Relaxed structures: Mg3Zn3S4Te2

In Mg3Zn3S4Te2, every Zn atom was replaced by Cu, Cd or Hg. Each began in the structure of Mg3Zn3S4Te2, and the atoms and the lattice relaxed within its symmetry.

Mg3Zn3S4Te2 (P3m1), relaxed in rev-vdW-DF2 (VASP):
{"group": "P3m1", "cell": {"a": 4.071, "c": 20.375}, "sites": [["Mg", "1a", 0, 0, 0.0228], ["Mg", "1a", 0, 0, 0.4769], ["Mg", "1c", "2/3", "1/3", 0.6767], ["S", "1a", 0, 0, 0.1429], ["S", "1b", "1/3", "2/3", 0.2911], ["S", "1c", "2/3", "1/3", 0.4394], ["S", "1c", "2/3", "1/3", 0.7967], ["Te", "1a", 0, 0, 0.6129], ["Te", "1b", "1/3", "2/3", 0.9596], ["Zn", "1b", "1/3", "2/3", 0.1763], ["Zn", "1b", "1/3", "2/3", 0.8304], ["Zn", "1c", "2/3", "1/3", 0.3244]]}

Mg3Zn3S4Te2 (P3m1), relaxed in r2SCAN+SOC (our DFT code):
{"group": "P3m1", "cell": {"a": 4.063, "c": 20.319}, "sites": [["Mg", "1a", 0, 0, 0.0228], ["Mg", "1a", 0, 0, 0.4768], ["Mg", "1c", "2/3", "1/3", 0.6767], ["S", "1a", 0, 0, 0.1431], ["S", "1b", "1/3", "2/3", 0.291], ["S", "1c", "2/3", "1/3", 0.4389], ["S", "1c", "2/3", "1/3", 0.797], ["Te", "1a", 0, 0, 0.6131], ["Te", "1b", "1/3", "2/3", 0.9597], ["Zn", "1b", "1/3", "2/3", 0.1764], ["Zn", "1b", "1/3", "2/3", 0.8306], ["Zn", "1c", "2/3", "1/3", 0.3241]]}

Mg3Zn3S4Te2 (P3m1), relaxed in MS0 (VASP):
{"group": "P3m1", "cell": {"a": 4.074, "c": 20.326}, "sites": [["Mg", "1a", 0, 0, 0.0225], ["Mg", "1a", 0, 0, 0.4769], ["Mg", "1c", "2/3", "1/3", 0.6765], ["S", "1a", 0, 0, 0.1427], ["S", "1b", "1/3", "2/3", 0.2914], ["S", "1c", "2/3", "1/3", 0.4393], ["S", "1c", "2/3", "1/3", 0.7965], ["Te", "1a", 0, 0, 0.6134], ["Te", "1b", "1/3", "2/3", 0.9594], ["Zn", "1b", "1/3", "2/3", 0.1769], ["Zn", "1b", "1/3", "2/3", 0.8304], ["Zn", "1c", "2/3", "1/3", 0.3242]]}

Mg3Zn3S4Te2 (P3m1), relaxed in HISS (our DFT code):
{"group": "P3m1", "cell": {"a": 4.054, "c": 20.303}, "sites": [["Mg", "1a", 0, 0, 0.0226], ["Mg", "1a", 0, 0, 0.4771], ["Mg", "1c", "2/3", "1/3", 0.6767], ["S", "1a", 0, 0, 0.1427], ["S", "1b", "1/3", "2/3", 0.2909], ["S", "1c", "2/3", "1/3", 0.4391], ["S", "1c", "2/3", "1/3", 0.7968], ["Te", "1a", 0, 0, 0.6133], ["Te", "1b", "1/3", "2/3", 0.9597], ["Zn", "1b", "1/3", "2/3", 0.1763], ["Zn", "1b", "1/3", "2/3", 0.8305], ["Zn", "1c", "2/3", "1/3", 0.3244]]}

Mg3Cu3S4Te2 (P3m1), relaxed in PBEsol (our DFT code):
{"group": "P3m1", "cell": {"a": 3.849, "c": 20.443}, "sites": [["Cu", "1b", "1/3", "2/3", 0.1792], ["Cu", "1b", "1/3", "2/3", 0.8218], ["Cu", "1c", "2/3", "1/3", 0.3179], ["Mg", "1a", 0, 0, 0.037], ["Mg", "1a", 0, 0, 0.4688], ["Mg", "1c", "2/3", "1/3", 0.6871], ["S", "1a", 0, 0, 0.1537], ["S", "1b", "1/3", "2/3", 0.2892], ["S", "1c", "2/3", "1/3", 0.4297], ["S", "1c", "2/3", "1/3", 0.8026], ["Te", "1a", 0, 0, 0.6083], ["Te", "1b", "1/3", "2/3", 0.9547]]}

Mg3Cu3S4Te2 (P3m1), relaxed in r2SCAN+SOC (our DFT code):
{"group": "P3m1", "cell": {"a": 3.904, "c": 20.453}, "sites": [["Cu", "1b", "1/3", "2/3", 0.1798], ["Cu", "1b", "1/3", "2/3", 0.8212], ["Cu", "1c", "2/3", "1/3", 0.3187], ["Mg", "1a", 0, 0, 0.0359], ["Mg", "1a", 0, 0, 0.4687], ["Mg", "1c", "2/3", "1/3", 0.6846], ["S", "1a", 0, 0, 0.1527], ["S", "1b", "1/3", "2/3", 0.2903], ["S", "1c", "2/3", "1/3", 0.432], ["S", "1c", "2/3", "1/3", 0.8005], ["Te", "1a", 0, 0, 0.6087], ["Te", "1b", "1/3", "2/3", 0.9569]]}

Mg3Cu3S4Te2 (P3m1), relaxed in MS0 (VASP):
{"group": "P3m1", "cell": {"a": 3.904, "c": 20.411}, "sites": [["Cu", "1b", "1/3", "2/3", 0.1786], ["Cu", "1b", "1/3", "2/3", 0.8253], ["Cu", "1c", "2/3", "1/3", 0.3189], ["Mg", "1a", 0, 0, 0.0347], ["Mg", "1a", 0, 0, 0.4688], ["Mg", "1c", "2/3", "1/3", 0.6848], ["S", "1a", 0, 0, 0.1514], ["S", "1b", "1/3", "2/3", 0.2898], ["S", "1c", "2/3", "1/3", 0.4324], ["S", "1c", "2/3", "1/3", 0.8007], ["Te", "1a", 0, 0, 0.6089], ["Te", "1b", "1/3", "2/3", 0.9556]]}

Mg3Cu3S4Te2 (P3m1), relaxed in HSE06 (our DFT code):
{"group": "P3m1", "cell": {"a": 3.909, "c": 20.578}, "sites": [["Cu", "1b", "1/3", "2/3", 0.1803], ["Cu", "1b", "1/3", "2/3", 0.8169], ["Cu", "1c", "2/3", "1/3", 0.3192], ["Mg", "1a", 0, 0, 0.0389], ["Mg", "1a", 0, 0, 0.4676], ["Mg", "1c", "2/3", "1/3", 0.6844], ["S", "1a", 0, 0, 0.1543], ["S", "1b", "1/3", "2/3", 0.2904], ["S", "1c", "2/3", "1/3", 0.4325], ["S", "1c", "2/3", "1/3", 0.7991], ["Te", "1a", 0, 0, 0.6079], ["Te", "1b", "1/3", "2/3", 0.9584]]}

Mg3Cd3S4Te2 (P3m1), relaxed in r2SCAN (our DFT code):
{"group": "P3m1", "cell": {"a": 4.26, "c": 20.902}, "sites": [["Cd", "1b", "1/3", "2/3", 0.171], ["Cd", "1b", "1/3", "2/3", 0.8273], ["Cd", "1c", "2/3", "1/3", 0.3304], ["Mg", "1a", 0, 0, 0.017], ["Mg", "1a", 0, 0, 0.4841], ["Mg", "1c", "2/3", "1/3", 0.6723], ["S", "1a", 0, 0, 0.1338], ["S", "1b", "1/3", "2/3", 0.2928], ["S", "1c", "2/3", "1/3", 0.4525], ["S", "1c", "2/3", "1/3", 0.7892], ["Te", "1a", 0, 0, 0.6174], ["Te", "1b", "1/3", "2/3", 0.9622]]}

Mg3Cd3S4Te2 (P3m1), relaxed in PBEsol (our DFT code):
{"group": "P3m1", "cell": {"a": 4.226, "c": 20.804}, "sites": [["Cd", "1b", "1/3", "2/3", 0.1715], ["Cd", "1b", "1/3", "2/3", 0.8274], ["Cd", "1c", "2/3", "1/3", 0.33], ["Mg", "1a", 0, 0, 0.0177], ["Mg", "1a", 0, 0, 0.483], ["Mg", "1c", "2/3", "1/3", 0.6728], ["S", "1a", 0, 0, 0.135], ["S", "1b", "1/3", "2/3", 0.2929], ["S", "1c", "2/3", "1/3", 0.4516], ["S", "1c", "2/3", "1/3", 0.79], ["Te", "1a", 0, 0, 0.6165], ["Te", "1b", "1/3", "2/3", 0.9616]]}

Mg3Cd3S4Te2 (P3m1), relaxed in r2SCAN+SOC (our DFT code):
{"group": "P3m1", "cell": {"a": 4.259, "c": 20.902}, "sites": [["Cd", "1b", "1/3", "2/3", 0.1711], ["Cd", "1b", "1/3", "2/3", 0.8273], ["Cd", "1c", "2/3", "1/3", 0.3304], ["Mg", "1a", 0, 0, 0.017], ["Mg", "1a", 0, 0, 0.484], ["Mg", "1c", "2/3", "1/3", 0.6724], ["S", "1a", 0, 0, 0.1339], ["S", "1b", "1/3", "2/3", 0.2928], ["S", "1c", "2/3", "1/3", 0.4524], ["S", "1c", "2/3", "1/3", 0.7892], ["Te", "1a", 0, 0, 0.6173], ["Te", "1b", "1/3", "2/3", 0.9622]]}

Mg3Cd3S4Te2 (P3m1), relaxed in MS0 (VASP):
{"group": "P3m1", "cell": {"a": 4.269, "c": 20.944}, "sites": [["Cd", "1b", "1/3", "2/3", 0.1709], ["Cd", "1b", "1/3", "2/3", 0.8279], ["Cd", "1c", "2/3", "1/3", 0.331], ["Mg", "1a", 0, 0, 0.0164], ["Mg", "1a", 0, 0, 0.4845], ["Mg", "1c", "2/3", "1/3", 0.6725], ["S", "1a", 0, 0, 0.1329], ["S", "1b", "1/3", "2/3", 0.2927], ["S", "1c", "2/3", "1/3", 0.453], ["S", "1c", "2/3", "1/3", 0.7888], ["Te", "1a", 0, 0, 0.6177], ["Te", "1b", "1/3", "2/3", 0.9618]]}

Mg3Cd3S4Te2 (P3m1), relaxed in HSE06 (our DFT code):
{"group": "P3m1", "cell": {"a": 4.26, "c": 20.936}, "sites": [["Cd", "1b", "1/3", "2/3", 0.171], ["Cd", "1b", "1/3", "2/3", 0.8272], ["Cd", "1c", "2/3", "1/3", 0.3307], ["Mg", "1a", 0, 0, 0.0169], ["Mg", "1a", 0, 0, 0.4844], ["Mg", "1c", "2/3", "1/3", 0.6724], ["S", "1a", 0, 0, 0.1336], ["S", "1b", "1/3", "2/3", 0.2927], ["S", "1c", "2/3", "1/3", 0.4525], ["S", "1c", "2/3", "1/3", 0.7891], ["Te", "1a", 0, 0, 0.6174], ["Te", "1b", "1/3", "2/3", 0.9621]]}

Mg3Cd3S4Te2 (P3m1), relaxed in HISS (our DFT code):
{"group": "P3m1", "cell": {"a": 4.241, "c": 20.861}, "sites": [["Cd", "1b", "1/3", "2/3", 0.1712], ["Cd", "1b", "1/3", "2/3", 0.8274], ["Cd", "1c", "2/3", "1/3", 0.3303], ["Mg", "1a", 0, 0, 0.0172], ["Mg", "1a", 0, 0, 0.484], ["Mg", "1c", "2/3", "1/3", 0.6726], ["S", "1a", 0, 0, 0.134], ["S", "1b", "1/3", "2/3", 0.2926], ["S", "1c", "2/3", "1/3", 0.4519], ["S", "1c", "2/3", "1/3", 0.7894], ["Te", "1a", 0, 0, 0.6173], ["Te", "1b", "1/3", "2/3", 0.9621]]}

Mg3Cd3S4Te2 (P3m1), relaxed in LDA (CP2K):
{"group": "P3m1", "cell": {"a": 4.218, "c": 20.689}, "sites": [["Cd", "1b", "1/3", "2/3", 0.1712], ["Cd", "1b", "1/3", "2/3", 0.827], ["Cd", "1c", "2/3", "1/3", 0.33], ["Mg", "1a", 0, 0, 0.0169], ["Mg", "1a", 0, 0, 0.4832], ["Mg", "1c", "2/3", "1/3", 0.6726], ["S", "1a", 0, 0, 0.1351], ["S", "1b", "1/3", "2/3", 0.293], ["S", "1c", "2/3", "1/3", 0.4517], ["S", "1c", "2/3", "1/3", 0.7905], ["Te", "1a", 0, 0, 0.6172], ["Te", "1b", "1/3", "2/3", 0.9616]]}

Mg3Hg3S4Te2 (P3m1), relaxed in r2SCAN (our DFT code):
{"group": "P3m1", "cell": {"a": 4.283, "c": 20.937}, "sites": [["Hg", "1b", "1/3", "2/3", 0.1705], ["Hg", "1b", "1/3", "2/3", 0.8278], ["Hg", "1c", "2/3", "1/3", 0.3316], ["Mg", "1a", 0, 0, 0.0157], ["Mg", "1a", 0, 0, 0.4844], ["Mg", "1c", "2/3", "1/3", 0.6719], ["S", "1a", 0, 0, 0.1325], ["S", "1b", "1/3", "2/3", 0.293], ["S", "1c", "2/3", "1/3", 0.4546], ["S", "1c", "2/3", "1/3", 0.7884], ["Te", "1a", 0, 0, 0.6176], ["Te", "1b", "1/3", "2/3", 0.9621]]}

Mg3Hg3S4Te2 (P3m1), relaxed in PBEsol (our DFT code):
{"group": "P3m1", "cell": {"a": 4.25, "c": 20.833}, "sites": [["Hg", "1b", "1/3", "2/3", 0.1706], ["Hg", "1b", "1/3", "2/3", 0.8276], ["Hg", "1c", "2/3", "1/3", 0.331], ["Mg", "1a", 0, 0, 0.0167], ["Mg", "1a", 0, 0, 0.4831], ["Mg", "1c", "2/3", "1/3", 0.6725], ["S", "1a", 0, 0, 0.134], ["S", "1b", "1/3", "2/3", 0.2929], ["S", "1c", "2/3", "1/3", 0.4538], ["S", "1c", "2/3", "1/3", 0.7895], ["Te", "1a", 0, 0, 0.6167], ["Te", "1b", "1/3", "2/3", 0.9615]]}

Mg3Hg3S4Te2 (P3m1), relaxed in rev-vdW-DF2 (VASP):
{"group": "P3m1", "cell": {"a": 4.292, "c": 20.995}, "sites": [["Hg", "1b", "1/3", "2/3", 0.1704], ["Hg", "1b", "1/3", "2/3", 0.8277], ["Hg", "1c", "2/3", "1/3", 0.3321], ["Mg", "1a", 0, 0, 0.0156], ["Mg", "1a", 0, 0, 0.4842], ["Mg", "1c", "2/3", "1/3", 0.6718], ["S", "1a", 0, 0, 0.1322], ["S", "1b", "1/3", "2/3", 0.2931], ["S", "1c", "2/3", "1/3", 0.4557], ["S", "1c", "2/3", "1/3", 0.7879], ["Te", "1a", 0, 0, 0.6173], ["Te", "1b", "1/3", "2/3", 0.962]]}

Mg3Hg3S4Te2 (P3m1), relaxed in r2SCAN+SOC (our DFT code):
{"group": "P3m1", "cell": {"a": 4.273, "c": 20.907}, "sites": [["Hg", "1b", "1/3", "2/3", 0.1706], ["Hg", "1b", "1/3", "2/3", 0.8279], ["Hg", "1c", "2/3", "1/3", 0.3311], ["Mg", "1a", 0, 0, 0.016], ["Mg", "1a", 0, 0, 0.4838], ["Mg", "1c", "2/3", "1/3", 0.6723], ["S", "1a", 0, 0, 0.133], ["S", "1b", "1/3", "2/3", 0.2929], ["S", "1c", "2/3", "1/3", 0.454], ["S", "1c", "2/3", "1/3", 0.7889], ["Te", "1a", 0, 0, 0.6174], ["Te", "1b", "1/3", "2/3", 0.962]]}

Mg3Hg3S4Te2 (P3m1), relaxed in MS0 (VASP):
{"group": "P3m1", "cell": {"a": 4.285, "c": 20.911}, "sites": [["Hg", "1b", "1/3", "2/3", 0.17], ["Hg", "1b", "1/3", "2/3", 0.8292], ["Hg", "1c", "2/3", "1/3", 0.3318], ["Mg", "1a", 0, 0, 0.0153], ["Mg", "1a", 0, 0, 0.4843], ["Mg", "1c", "2/3", "1/3", 0.6724], ["S", "1a", 0, 0, 0.1321], ["S", "1b", "1/3", "2/3", 0.2924], ["S", "1c", "2/3", "1/3", 0.4546], ["S", "1c", "2/3", "1/3", 0.7887], ["Te", "1a", 0, 0, 0.6177], ["Te", "1b", "1/3", "2/3", 0.9614]]}

Mg3Hg3S4Te2 (P3m1), relaxed in HSE06 (our DFT code):
{"group": "P3m1", "cell": {"a": 4.275, "c": 20.954}, "sites": [["Hg", "1b", "1/3", "2/3", 0.1706], ["Hg", "1b", "1/3", "2/3", 0.8277], ["Hg", "1c", "2/3", "1/3", 0.3318], ["Mg", "1a", 0, 0, 0.0158], ["Mg", "1a", 0, 0, 0.4847], ["Mg", "1c", "2/3", "1/3", 0.6721], ["S", "1a", 0, 0, 0.1325], ["S", "1b", "1/3", "2/3", 0.2927], ["S", "1c", "2/3", "1/3", 0.4542], ["S", "1c", "2/3", "1/3", 0.7885], ["Te", "1a", 0, 0, 0.6175], ["Te", "1b", "1/3", "2/3", 0.9618]]}

Mg3Hg3S4Te2 (P3m1), relaxed in HISS (our DFT code):
{"group": "P3m1", "cell": {"a": 4.252, "c": 20.863}, "sites": [["Hg", "1b", "1/3", "2/3", 0.1708], ["Hg", "1b", "1/3", "2/3", 0.8279], ["Hg", "1c", "2/3", "1/3", 0.3313], ["Mg", "1a", 0, 0, 0.0161], ["Mg", "1a", 0, 0, 0.4844], ["Mg", "1c", "2/3", "1/3", 0.6724], ["S", "1a", 0, 0, 0.1331], ["S", "1b", "1/3", "2/3", 0.2926], ["S", "1c", "2/3", "1/3", 0.4533], ["S", "1c", "2/3", "1/3", 0.7891], ["Te", "1a", 0, 0, 0.6175], ["Te", "1b", "1/3", "2/3", 0.9616]]}

Mg3Hg3S4Te2 (P3m1), relaxed in LDA (CP2K):
{"group": "P3m1", "cell": {"a": 4.231, "c": 20.697}, "sites": [["Hg", "1b", "1/3", "2/3", 0.1701], ["Hg", "1b", "1/3", "2/3", 0.8269], ["Hg", "1c", "2/3", "1/3", 0.3299], ["Mg", "1a", 0, 0, 0.0168], ["Mg", "1a", 0, 0, 0.4832], ["Mg", "1c", "2/3", "1/3", 0.6732], ["S", "1a", 0, 0, 0.1349], ["S", "1b", "1/3", "2/3", 0.2925], ["S", "1c", "2/3", "1/3", 0.4527], ["S", "1c", "2/3", "1/3", 0.7908], ["Te", "1a", 0, 0, 0.6176], ["Te", "1b", "1/3", "2/3", 0.9616]]}

Mg3Cd3S4Te2 (P3m1), held on the lattice of Mg3Zn3S4Te2, relaxed in r2SCAN (our DFT code):
{"group": "P3m1", "cell": {"a": 4.064, "c": 20.314}, "sites": [["Cd", "1b", "1/3", "2/3", 0.172], ["Cd", "1b", "1/3", "2/3", 0.8274], ["Cd", "1c", "2/3", "1/3", 0.3322], ["Mg", "1a", 0, 0, 0.0178], ["Mg", "1a", 0, 0, 0.4838], ["Mg", "1c", "2/3", "1/3", 0.6724], ["S", "1a", 0, 0, 0.1337], ["S", "1b", "1/3", "2/3", 0.2932], ["S", "1c", "2/3", "1/3", 0.4537], ["S", "1c", "2/3", "1/3", 0.7882], ["Te", "1a", 0, 0, 0.615], ["Te", "1b", "1/3", "2/3", 0.9607]]}

Mg3Cd3S4Te2 (P3m1), held on the lattice of Mg3Zn3S4Te2, relaxed in PBEsol (our DFT code):
{"group": "P3m1", "cell": {"a": 4.031, "c": 20.29}, "sites": [["Cd", "1b", "1/3", "2/3", 0.1727], ["Cd", "1b", "1/3", "2/3", 0.8276], ["Cd", "1c", "2/3", "1/3", 0.332], ["Mg", "1a", 0, 0, 0.0187], ["Mg", "1a", 0, 0, 0.483], ["Mg", "1c", "2/3", "1/3", 0.673], ["S", "1a", 0, 0, 0.1346], ["S", "1b", "1/3", "2/3", 0.2931], ["S", "1c", "2/3", "1/3", 0.4528], ["S", "1c", "2/3", "1/3", 0.7888], ["Te", "1a", 0, 0, 0.6139], ["Te", "1b", "1/3", "2/3", 0.96]]}

Mg3Cd3S4Te2 (P3m1), held on the lattice of Mg3Zn3S4Te2, relaxed in r2SCAN+SOC (our DFT code):
{"group": "P3m1", "cell": {"a": 4.063, "c": 20.318}, "sites": [["Cd", "1b", "1/3", "2/3", 0.1721], ["Cd", "1b", "1/3", "2/3", 0.8274], ["Cd", "1c", "2/3", "1/3", 0.3322], ["Mg", "1a", 0, 0, 0.0179], ["Mg", "1a", 0, 0, 0.4838], ["Mg", "1c", "2/3", "1/3", 0.6725], ["S", "1a", 0, 0, 0.1337], ["S", "1b", "1/3", "2/3", 0.2931], ["S", "1c", "2/3", "1/3", 0.4536], ["S", "1c", "2/3", "1/3", 0.7882], ["Te", "1a", 0, 0, 0.615], ["Te", "1b", "1/3", "2/3", 0.9607]]}

Mg3Cd3S4Te2 (P3m1), held on the lattice of Mg3Zn3S4Te2, relaxed in MS0 (VASP):
{"group": "P3m1", "cell": {"a": 4.074, "c": 20.325}, "sites": [["Cd", "1b", "1/3", "2/3", 0.1717], ["Cd", "1b", "1/3", "2/3", 0.828], ["Cd", "1c", "2/3", "1/3", 0.3324], ["Mg", "1a", 0, 0, 0.0174], ["Mg", "1a", 0, 0, 0.4839], ["Mg", "1c", "2/3", "1/3", 0.6726], ["S", "1a", 0, 0, 0.1331], ["S", "1b", "1/3", "2/3", 0.293], ["S", "1c", "2/3", "1/3", 0.4541], ["S", "1c", "2/3", "1/3", 0.7882], ["Te", "1a", 0, 0, 0.6153], ["Te", "1b", "1/3", "2/3", 0.9603]]}

Mg3Cd3S4Te2 (P3m1), held on the lattice of Mg3Zn3S4Te2, relaxed in HSE06 (our DFT code):
{"group": "P3m1", "cell": {"a": 4.076, "c": 20.367}, "sites": [["Cd", "1b", "1/3", "2/3", 0.1719], ["Cd", "1b", "1/3", "2/3", 0.8273], ["Cd", "1c", "2/3", "1/3", 0.3322], ["Mg", "1a", 0, 0, 0.0178], ["Mg", "1a", 0, 0, 0.484], ["Mg", "1c", "2/3", "1/3", 0.6725], ["S", "1a", 0, 0, 0.1336], ["S", "1b", "1/3", "2/3", 0.2931], ["S", "1c", "2/3", "1/3", 0.4537], ["S", "1c", "2/3", "1/3", 0.7882], ["Te", "1a", 0, 0, 0.6152], ["Te", "1b", "1/3", "2/3", 0.9607]]}

Mg3Cd3S4Te2 (P3m1), held on the lattice of Mg3Zn3S4Te2, relaxed in HISS (our DFT code):
{"group": "P3m1", "cell": {"a": 4.054, "c": 20.303}, "sites": [["Cd", "1b", "1/3", "2/3", 0.1721], ["Cd", "1b", "1/3", "2/3", 0.8274], ["Cd", "1c", "2/3", "1/3", 0.332], ["Mg", "1a", 0, 0, 0.018], ["Mg", "1a", 0, 0, 0.4839], ["Mg", "1c", "2/3", "1/3", 0.6727], ["S", "1a", 0, 0, 0.1337], ["S", "1b", "1/3", "2/3", 0.2929], ["S", "1c", "2/3", "1/3", 0.4531], ["S", "1c", "2/3", "1/3", 0.7884], ["Te", "1a", 0, 0, 0.6151], ["Te", "1b", "1/3", "2/3", 0.9606]]}

Mg3Cd3S4Te2 (P3m1), held on the lattice of Mg3Zn3S4Te2, relaxed in LDA (CP2K):
{"group": "P3m1", "cell": {"a": 4.009, "c": 20.152}, "sites": [["Cd", "1b", "1/3", "2/3", 0.1726], ["Cd", "1b", "1/3", "2/3", 0.8274], ["Cd", "1c", "2/3", "1/3", 0.3318], ["Mg", "1a", 0, 0, 0.0186], ["Mg", "1a", 0, 0, 0.483], ["Mg", "1c", "2/3", "1/3", 0.6724], ["S", "1a", 0, 0, 0.1349], ["S", "1b", "1/3", "2/3", 0.2932], ["S", "1c", "2/3", "1/3", 0.4527], ["S", "1c", "2/3", "1/3", 0.7887], ["Te", "1a", 0, 0, 0.6143], ["Te", "1b", "1/3", "2/3", 0.9603]]}
